Relaxed structures: Lu2Te3

Films of Lu2Te3 with (11-20) faces were cut to different thicknesses. Each has the bulk's composition, and bare surfaces. The in-plane lattice was held at the bulk's, and all atoms relaxed.

Lu2Te3 (R-3), relaxed in HSE06:
{"group": "R-3", "cell": {"a": 7.458, "c": 21.365}, "sites": [["Lu", "3a", 0, 0, 0], ["Lu", "3b", 0, 0, 0.5], ["Lu", "6c", 0, 0, 0.1755], ["Te", "18f", 0.0061, 0.6574, 0.7521]]}

Lu2Te3 (R-3), relaxed in PBEsol:
{"group": "R-3", "cell": {"a": 7.301, "c": 21.003}, "sites": [["Lu", "3a", 0, 0, 0], ["Lu", "3b", 0, 0, 0.5], ["Lu", "6c", 0, 0, 0.1727], ["Te", "18f", 0.0013, 0.6602, 0.7501]]}

The (11-20) surface of Lu2Te3 (R-3), 3.7 Å film, relaxed in HSE06:
10
Lattice="11.1749 0.0226 0 -1.2378 8.2299 0 0 0 15.5004" pbc="T T F"
Te -0.096 6.682 6.502
Te 7.722 3.994 6.647
Te 4.636 1.41 6.893
Lu 7.604 1.208 7.586
Lu -0.619 4.115 7.75
Lu 4.969 4.126 7.75
Lu 2.333 7.044 7.914
Te 5.301 6.842 8.608
Te 2.215 4.258 8.853
Te 10.033 1.571 8.999

The (11-20) surface of Lu2Te3 (R-3), 3.7 Å film, relaxed in PBEsol:
10
Lattice="10.9586 0.0001 0 -1.23 8.0791 0 0 0 15.5004" pbc="T T F"
Te 7.573 3.96 6.636
Te -0.123 6.607 6.554
Te 4.508 1.358 6.87
Lu 7.452 1.177 7.52
Lu -0.615 4.04 7.75
Lu 4.864 4.04 7.75
Lu 2.277 6.902 7.981
Te 5.221 6.721 8.631
Te 9.851 1.472 8.946
Te 2.156 4.119 8.865

The (11-20) surface of Lu2Te3 (R-3), 3.7 Å film, relaxed in r2SCAN:
10
Lattice="11.1321 0.0319 0 -1.226 8.1946 0 0 0 15.5004" pbc="T T F"
Te -0.069 6.651 6.488
Te 7.699 3.995 6.633
Te 4.594 1.409 6.897
Lu 7.566 1.216 7.576
Lu -0.613 4.097 7.75
Lu 4.953 4.113 7.75
Lu 2.34 7.01 7.925
Te 5.312 6.818 8.603
Te 2.207 4.232 8.867
Te 9.975 1.575 9.012

The (11-20) surface of Lu2Te3 (R-3), 7.3 Å film, relaxed in HSE06:
20
Lattice="11.1749 0.0226 0 -1.2378 8.2299 0 0 0 19.1509" pbc="T T F"
Te 4.32 1.794 6.777
Te 7.355 4.292 6.782
Te -0.543 7.524 7.35
Lu 7.084 1.582 7.75
Lu 9.963 4.818 8.046
Lu 2.255 7.505 8.071
Te 1.855 4.461 8.183
Te 5.276 6.956 8.249
Te 9.889 1.909 8.649
Lu 4.768 4.089 8.724
Lu 0.2 0.037 10.427
Te 6.254 2.24 10.502
Te 9.63 5.422 10.901
Te 1.876 7.895 10.968
Lu 1.476 4.851 11.079
Lu 4.943 7.56 11.105
Lu 9.06 2.566 11.401
Te 4.273 4.832 11.801
Te 0.649 2.332 12.374
Te 7.55 8.086 12.369

The (11-20) surface of Lu2Te3 (R-3), 7.3 Å film, relaxed in PBEsol:
20
Lattice="10.9586 0.0001 0 -1.23 8.0791 0 0 0 19.1509" pbc="T T F"
Te 4.198 1.756 6.802
Te 7.174 4.234 6.794
Te -0.533 7.413 7.361
Lu 6.918 1.563 7.799
Lu 9.741 4.724 8.068
Lu 2.224 7.344 8.105
Te 1.784 4.336 8.192
Te 5.219 6.816 8.266
Te 9.704 1.844 8.626
Lu 4.647 4.01 8.747
Lu 0.217 0.03 10.404
Te 6.118 2.196 10.525
Te 9.374 5.303 10.885
Lu 1.41 4.774 11.046
Te 1.85 7.783 10.959
Lu 4.852 7.395 11.082
Lu 8.904 2.477 11.352
Te 4.168 4.706 11.79
Te 0.666 2.284 12.349
Te 7.419 7.885 12.357

The (11-20) surface of Lu2Te3 (R-3), 7.3 Å film, relaxed in r2SCAN:
20
Lattice="11.1321 0.0319 0 -1.226 8.1946 0 0 0 19.1509" pbc="T T F"
Te 4.3 1.781 6.777
Te 7.342 4.281 6.765
Te -0.522 7.478 7.327
Lu 7.051 1.587 7.759
Lu 9.934 4.797 8.041
Lu 2.26 7.464 8.067
Te 1.852 4.424 8.208
Te 5.286 6.934 8.272
Te 9.851 1.891 8.651
Lu 4.754 4.081 8.722
Lu 0.199 0.032 10.429
Te 6.234 2.254 10.5
Te 9.573 5.406 10.878
Te 1.875 7.884 10.943
Lu 1.467 4.844 11.084
Lu 4.925 7.543 11.11
Lu 9.034 2.558 11.392
Te 4.249 4.83 11.824
Te 0.653 2.332 12.374
Te 7.517 8.059 12.385

The (11-20) surface of Lu2Te3 (R-3), 11.0 Å film, relaxed in HSE06:
30
Lattice="11.1749 0.0226 0 -1.2378 8.2299 0 0 0 22.8014" pbc="T T F"
Te -0.015 6.694 6.126
Te 4.626 1.47 6.456
Te 7.686 3.975 6.507
Lu 10.398 4.449 7.669
Lu 2.288 7.224 7.712
Lu 7.291 1.376 7.835
Lu 5.013 4.015 7.868
Te 2.12 4.272 8.68
Te 5.24 6.885 8.759
Te 10.061 1.577 8.976
Te 9.437 5.563 10.215
Te 6.082 2.729 10.272
Te 2.775 0.024 10.358
Lu 1.11 5.346 11.329
Lu 0 0 11.401
Lu 5.587 0.011 11.401
Lu 8.827 2.906 11.472
Te 7.162 8.228 12.444
Te 3.855 5.523 12.529
Te 0.5 2.689 12.587
Te -0.124 6.675 13.826
Te 4.697 1.368 14.042
Te 7.817 3.98 14.122
Lu 4.924 4.238 14.933
Lu 2.646 6.876 14.966
Lu 7.649 1.028 15.089
Lu -0.46 3.804 15.132
Te 2.251 4.277 16.295
Te 5.311 6.783 16.346
Te 9.952 1.558 16.675

The (11-20) surface of Lu2Te3 (R-3), 11.0 Å film, relaxed in PBEsol:
30
Lattice="10.9586 0.0001 0 -1.23 8.0791 0 0 0 22.8014" pbc="T T F"
Te -0.002 6.558 6.226
Te 4.506 1.397 6.538
Te 7.542 3.916 6.572
Lu 10.206 4.308 7.752
Lu 2.289 7.016 7.802
Lu 7.133 1.353 7.918
Lu 4.908 3.925 7.906
Te 2.082 4.115 8.783
Te 5.201 6.722 8.839
Te 9.891 1.482 8.991
Te 9.189 5.438 10.226
Te 2.722 0.069 10.344
Te 5.947 2.708 10.318
Lu 1.047 5.286 11.337
Lu 0 0 11.401
Lu 5.479 0 11.401
Lu 8.681 2.794 11.464
Te 3.782 5.372 12.483
Te 7.007 8.01 12.458
Te 0.54 2.641 12.575
Te -0.163 6.597 13.81
Te 4.527 1.357 13.962
Te 7.647 3.964 14.018
Lu 4.821 4.154 14.895
Lu 2.595 6.726 14.884
Lu 7.44 1.064 15
Lu -0.478 3.771 15.049
Te 2.187 4.163 16.229
Te 5.223 6.683 16.264
Te 9.731 1.521 16.576

The (11-20) surface of Lu2Te3 (R-3), 11.0 Å film, relaxed in r2SCAN:
30
Lattice="11.1321 0.0319 0 -1.226 8.1946 0 0 0 22.8014" pbc="T T F"
Te -0.001 6.662 6.157
Te 4.593 1.461 6.471
Te 7.665 3.976 6.516
Lu 10.363 4.428 7.691
Lu 2.307 7.179 7.729
Lu 7.256 1.384 7.846
Lu 4.997 4.004 7.874
Te 2.12 4.237 8.705
Te 5.257 6.856 8.771
Te 10.024 1.556 8.973
Te 9.394 5.547 10.218
Te 2.764 0.035 10.345
Te 6.06 2.731 10.276
Lu 1.105 5.335 11.333
Lu 0 0 11.401
Lu 5.566 0.016 11.401
Lu 8.801 2.892 11.468
Te 3.846 5.496 12.526
Te 7.142 8.192 12.456
Te 0.512 2.68 12.583
Te -0.118 6.67 13.829
Te 4.649 1.37 14.03
Te 7.786 3.99 14.096
Lu 4.909 4.223 14.927
Lu 2.65 6.842 14.955
Lu 7.599 1.047 15.072
Lu -0.457 3.799 15.11
Te 2.241 4.25 16.286
Te 5.313 6.765 16.331
Te 9.907 1.564 16.644

The (11-20) surface of Lu2Te3 (R-3), 14.6 Å film, relaxed in HSE06:
40
Lattice="11.1749 0.0226 0 -1.2378 8.2299 0 0 0 26.4519" pbc="T T F"
Te -0.01 6.714 6.079
Te 4.63 1.453 6.391
Te 7.679 3.976 6.482
Lu 10.382 4.5 7.649
Lu 2.291 7.222 7.675
Lu 7.284 1.361 7.781
Lu 4.998 3.981 7.838
Te 2.107 4.283 8.666
Te 5.256 6.855 8.692
Te 10.065 1.613 8.915
Te 6.057 2.656 10.221
Te 9.45 5.631 10.2
Te 2.792 0.039 10.316
Lu -0.007 0.104 11.331
Lu 1.151 5.385 11.325
Lu 8.803 2.946 11.378
Lu 4.387 8.118 11.359
Te 8.4 0.082 12.492
Te 0.402 2.793 12.635
Te 3.83 5.498 12.688
Te 4.567 1.333 13.817
Te -0.099 6.858 13.764
Te 7.744 4.067 13.96
Lu 7.341 1.203 15.074
Lu 4.975 4.022 15.121
Lu 10.518 4.261 15.093
Lu 2.579 6.971 15.127
Te 2.177 4.088 16.136
Te 10.087 1.493 16.231
Te 5.456 6.748 16.251
Te 6.079 2.536 17.537
Te 9.65 5.524 17.76
Te 1.624 8.073 17.785
Lu 11.146 0.168 18.614
Lu 8.859 2.787 18.671
Lu 1.44 5.134 18.777
Lu 4.524 7.879 18.803
Te 8.464 0.173 19.97
Te 0.339 2.673 20.061
Te 3.741 5.642 20.373

The (11-20) surface of Lu2Te3 (R-3), 14.6 Å film, relaxed in PBEsol:
40
Lattice="10.9586 0.0001 0 -1.23 8.0791 0 0 0 26.4519" pbc="T T F"
Te -0.002 6.584 6.222
Te 4.508 1.383 6.512
Te 7.532 3.92 6.586
Lu 10.189 4.36 7.769
Lu 2.29 7.017 7.805
Lu 7.127 1.341 7.901
Lu 4.889 3.893 7.916
Te 2.067 4.129 8.808
Te 5.218 6.696 8.807
Te 9.895 1.518 8.967
Te 2.742 0.082 10.345
Te 5.922 2.637 10.308
Te 9.196 5.497 10.252
Lu -0.003 0.09 11.367
Lu 8.661 2.825 11.416
Lu 1.083 5.323 11.373
Lu 4.292 7.963 11.4
Te 8.246 0.01 12.548
Te 0.447 2.731 12.658
Te 3.759 5.344 12.659
Te 4.417 1.309 13.794
Te -0.125 6.774 13.793
Te 7.577 4.03 13.904
Lu 7.162 1.214 15.035
Lu 4.867 3.949 15.085
Lu 10.301 4.155 15.052
Lu 2.552 6.796 15.079
Te 9.9 1.403 16.144
Te 2.123 3.957 16.107
Te 5.396 6.622 16.2
Te 5.928 2.522 17.485
Te 9.375 5.423 17.645
Te 1.568 7.989 17.644
Lu 10.933 0.146 18.536
Lu 8.696 2.699 18.551
Lu 1.344 5.102 18.647
Lu 4.404 7.758 18.682
Te 8.291 0.12 19.866
Te 0.356 2.656 19.94
Te 3.636 5.534 20.23

The (11-20) surface of Lu2Te3 (R-3), 14.6 Å film, relaxed in r2SCAN:
40
Lattice="11.1321 0.0319 0 -1.226 8.1946 0 0 0 26.4519" pbc="T T F"
Te 0.005 6.678 6.115
Te 4.595 1.447 6.416
Te 7.66 3.975 6.492
Lu 10.35 4.473 7.674
Lu 2.309 7.177 7.698
Lu 7.249 1.372 7.8
Lu 4.984 3.975 7.848
Te 2.11 4.246 8.696
Te 5.272 6.83 8.715
Te 10.027 1.588 8.92
Te 6.037 2.669 10.231
Te 9.404 5.608 10.205
Te 2.775 0.047 10.309
Lu -0.01 0.093 11.34
Lu 1.146 5.369 11.331
Lu 8.781 2.928 11.382
Lu 4.373 8.098 11.365
Te 8.364 0.077 12.507
Te 0.419 2.776 12.632
Te 3.823 5.475 12.677
Te 4.534 1.337 13.82
Te -0.096 6.833 13.775
Te 7.721 4.068 13.945
Lu 7.304 1.217 15.07
Lu 4.963 4.02 15.112
Lu 10.486 4.242 15.087
Lu 2.581 6.939 15.121
Te 2.178 4.066 16.143
Te 10.048 1.477 16.221
Te 5.455 6.732 16.247
Te 6.058 2.557 17.532
Te 9.587 5.51 17.737
Te 1.617 8.062 17.756
Lu 11.101 0.17 18.604
Lu 8.836 2.774 18.652
Lu 1.418 5.131 18.754
Lu 4.509 7.867 18.778
Te 8.425 0.17 19.96
Te 0.358 2.666 20.036
Te 3.722 5.63 20.337
